Relaxed structures: Sc3Hf2ZrN6

One point defect at a time was put into Sc3Hf2ZrN6: N vacancy (site 2 of 2); Sc vacancy (site 1 of 2); Sc-on-Hf antisite. The perfect cell has 36 atoms. Its lattice was held, and the atoms relaxed.

Sc3Hf2ZrN6 (C2/m), relaxed in PBEsol:
{"group": "C2/m", "cell": {"a": 5.5, "b": 9.525, "c": 5.502, "beta": 109.46}, "sites": [["Hf", "4h", 0, 0.1669, 0.5], ["N", "4i", 0.246, 0, 0.7481], ["N", "8j", 0.2487, 0.1684, 0.2522], ["Sc", "2a", 0, 0, 0], ["Sc", "4g", 0, 0.3335, 0], ["Zr", "2d", 0, 0.5, 0.5]]}

A neutral N vacancy (site 2 of 2) in Sc3Hf2ZrN6 (C2/m), 36-atom cell, relaxed in r2SCAN:
35
Lattice="0.921 -4.7943 5.2221 0.921 4.7943 5.2221 -7.3839 0 5.2185" pbc="T T T"
N -1.823 0.01 1.32
Hf -0.982 1.6 2.663
N 0.011 -3.177 3.911
N -0.032 -0.008 3.914
N 0.002 3.185 3.913
Sc -1.836 -3.196 5.221
Sc -4.623 -1.599 5.224
Sc 0.89 -1.541 5.178
Sc -1.838 -0.019 5.241
Sc -4.534 1.595 5.163
Sc -1.843 3.213 5.24
Sc 0.882 4.734 5.177
N -3.697 -3.177 6.549
N -0.935 -1.629 6.546
N -3.664 0.006 6.534
N -0.942 1.617 6.546
N -3.704 3.171 6.534
Hf -5.546 -3.189 7.838
Hf -2.785 -1.581 7.817
Zr 0.005 -0.002 7.822
Hf -2.781 1.601 7.832
Hf 0.003 3.194 7.825
Zr -2.779 4.778 7.818
Zr -5.518 -0.027 7.851
Hf -5.509 3.236 7.863
N -1.831 -3.175 9.123
N -4.608 -1.618 9.131
N -1.87 0.002 9.116
N -4.595 1.62 9.121
N -1.837 3.174 9.115
Sc -3.704 0 10.441
Sc -6.455 1.596 10.435
N -5.517 -0.013 11.76
N -5.555 3.185 11.761
N -3.723 -0.005 14.351

A neutral N vacancy (site 2 of 2) in Sc3Hf2ZrN6 (C2/m), 36-atom cell, relaxed in PBEsol:
35
Lattice="0.9147 -4.7624 5.1877 0.9147 4.7624 5.1877 -7.3352 0 5.1845" pbc="T T T"
N -1.811 0.011 1.307
Hf -0.979 1.59 2.646
N 0.01 -3.159 3.892
N -0.024 -0.006 3.89
N 0.004 3.165 3.889
Sc 0.881 -1.531 5.145
Sc -4.504 1.585 5.126
Sc 0.874 4.703 5.143
Sc -1.825 -3.176 5.186
Sc -4.59 -1.588 5.19
Sc -1.827 -0.018 5.206
Sc -1.831 3.193 5.205
N -3.671 -3.159 6.499
N -0.925 -1.615 6.497
N -3.649 0.008 6.487
N -0.934 1.603 6.497
N -3.683 3.15 6.487
Hf -5.51 -3.17 7.786
Hf -2.763 -1.572 7.764
Zr -5.476 -0.036 7.805
Zr 0.003 -0.001 7.773
Hf -2.761 1.59 7.78
Hf -5.47 3.22 7.813
Hf 0.001 3.173 7.775
N -1.821 -3.158 9.069
N -4.582 -1.602 9.076
N -1.855 0.002 9.061
N -4.571 1.605 9.061
N -1.827 3.157 9.061
Sc -3.677 0 10.374
Sc -6.413 1.585 10.368
N -5.484 -0.015 11.679
N -5.516 3.17 11.679
Zr -1.845 -0.015 12.953
N -3.698 -0.006 14.262

A neutral Sc vacancy (site 1 of 2) in Sc3Hf2ZrN6 (C2/m), 36-atom cell, relaxed in r2SCAN:
{"group": "C2/m", "cell": {"a": 10.605, "b": 9.589, "c": 9.042, "beta": 115.25}, "sites": [["Hf", "4h", 0, 0.3319, 0.5], ["Hf", "8j", 0.1613, 0.1632, 0.8383], ["N", "4i", 0.001, 0, 0.741], ["N", "4i", 0.1642, 0.5, 0.5817], ["N", "4i", 0.1712, 0.5, 0.0849], ["N", "8j", 0.0001, 0.3311, 0.7489], ["N", "8j", 0.1647, 0.1686, 0.5848], ["N", "8j", 0.1774, 0.1763, 0.0868], ["Sc", "4g", 0, 0.3296, 0], ["Sc", "4i", 0.1682, 0.5, 0.3323], ["Sc", "8j", 0.1664, 0.1652, 0.3271], ["Zr", "2c", 0, 0, 0.5], ["Zr", "4i", 0.1721, 0.5, 0.8366]]}

A neutral Sc vacancy (site 1 of 2) in Sc3Hf2ZrN6 (C2/m), 36-atom cell, relaxed in PBEsol:
{"group": "C2/m", "cell": {"a": 10.535, "b": 9.525, "c": 8.982, "beta": 115.25}, "sites": [["Hf", "4h", 0, 0.3321, 0.5], ["Hf", "8j", 0.1614, 0.1633, 0.8379], ["N", "4i", 0.0004, 0, 0.7416], ["N", "4i", 0.1648, 0.5, 0.5819], ["N", "4i", 0.1704, 0.5, 0.0846], ["N", "8j", 0.0002, 0.3314, 0.2509], ["N", "8j", 0.1652, 0.1683, 0.5846], ["N", "8j", 0.1764, 0.1755, 0.0868], ["Sc", "4g", 0, 0.3298, 0], ["Sc", "4i", 0.1679, 0.5, 0.3322], ["Sc", "8j", 0.1664, 0.1652, 0.3275], ["Zr", "2c", 0, 0, 0.5], ["Zr", "4i", 0.1719, 0.5, 0.8365]]}

A neutral Sc-on-Hf antisite in Sc3Hf2ZrN6 (C2/m), 36-atom cell, relaxed in r2SCAN:
36
Lattice="0.921 -4.7943 5.2221 0.921 4.7943 5.2221 -7.3839 0 5.2185" pbc="T T T"
N -1.827 0.002 1.323
N -0.009 -3.177 3.901
N -0.022 0 3.898
N 0.011 3.177 3.897
Sc -1.847 -3.195 5.221
Sc -4.619 -1.606 5.236
Sc -1.847 -0.003 5.221
N -3.685 -3.177 6.54
N -0.936 -1.618 6.547
N -3.673 0 6.544
N -0.937 1.618 6.544
N -3.706 3.177 6.545
Zr -2.782 -4.788 7.835
Sc -5.539 -3.195 7.83
Hf -0.002 -3.193 7.829
Hf -2.785 -1.608 7.835
Zr -5.539 -0.013 7.83
Zr 0.008 0.006 7.829
Hf -2.771 1.601 7.835
Hf 0.012 3.186 7.829
N -1.836 -3.176 9.12
N -4.596 -1.6 9.123
N -1.867 0.002 9.119
N -4.605 1.616 9.117
N -1.837 3.177 9.117
N -4.627 4.777 9.125
Sc -3.703 -3.197 10.435
Sc -6.459 -1.606 10.425
Sc -0.926 -1.595 10.443
Sc -6.454 1.598 10.447
Sc -3.695 0.008 10.458
N -5.552 -3.179 11.766
N -5.53 -0.017 11.757
N -5.561 3.194 11.76
Hf -4.618 -1.585 13.052
Sc -5.541 0.008 15.646

A neutral Sc-on-Hf antisite in Sc3Hf2ZrN6 (C2/m), 36-atom cell, relaxed in PBEsol:
36
Lattice="0.9147 -4.7624 5.1877 0.9147 4.7624 5.1877 -7.3352 0 5.1845" pbc="T T T"
N -1.818 0.001 1.309
N -0.007 -3.159 3.879
N -0.018 0 3.877
N 0.01 3.159 3.877
Sc -1.835 -3.175 5.187
Sc -4.588 -1.595 5.201
Sc -1.835 -0.003 5.187
N -3.664 -3.159 6.494
N -0.929 -1.604 6.498
N -3.652 0 6.496
N -0.93 1.604 6.495
N -3.68 3.159 6.496
Zr -2.763 -4.757 7.783
Sc -5.503 -3.174 7.779
Hf -0.002 -3.172 7.778
Hf -2.766 -1.597 7.783
Zr -5.503 -0.012 7.779
Zr 0.007 0.006 7.778
Hf -2.754 1.59 7.783
Hf 0.01 3.166 7.778
N -1.826 -3.158 9.065
N -4.57 -1.59 9.066
N -1.852 0.001 9.064
N -4.577 1.602 9.062
N -1.827 3.159 9.063
N -4.596 4.749 9.067
Sc -3.679 -3.176 10.367
Sc -6.418 -1.595 10.357
Sc -0.921 -1.584 10.374
Sc -3.671 0.008 10.388
Sc -6.412 1.587 10.379
N -5.514 -3.16 11.683
N -5.495 -0.014 11.678
N -5.521 3.173 11.68
Hf -4.588 -1.575 12.967
Sc -5.505 0.008 15.545
